Relaxed structures: WAsBr

Sheets with different numbers of (001) layers were taken from layered WAsBr, stacked as in the bulk. Indices refer to the conventional cell of the ordered crystal (Pm). Each sheet stands free in vacuum, and its atoms and in-plane lattice relaxed.

A sheet of WAsBr (Pm), 1 layer, relaxed in PBE+D3(BJ) (GPAW):
6
Lattice="3.1144 0 0 0 6.023 0 0 0 16.9078" pbc="T T F"
Br 0 5.263 6.431
As 1.557 2.14 6.929
W 1.557 5.958 8.38
W 0 3.595 8.482
As 0 1.39 9.932
Br 1.557 4.29 10.43

A sheet of WAsBr (Pm), 2 layers, relaxed in PBE+D3(BJ) (GPAW):
12
Lattice="3.2176 0 0 0 6.0203 0 0 0 23.1123" pbc="T T F"
Br 0 5.302 6.423
As 1.609 2.207 6.996
W 1.609 5.966 8.369
W 0 3.667 8.491
As 0 1.393 9.746
Br 1.609 4.3 10.432
Br 1.609 1.35 12.67
As 0 4.397 13.302
W 0 0.674 14.578
W 1.609 2.895 14.746
Br 1.609 5.268 16.139
As 0 2.261 16.625
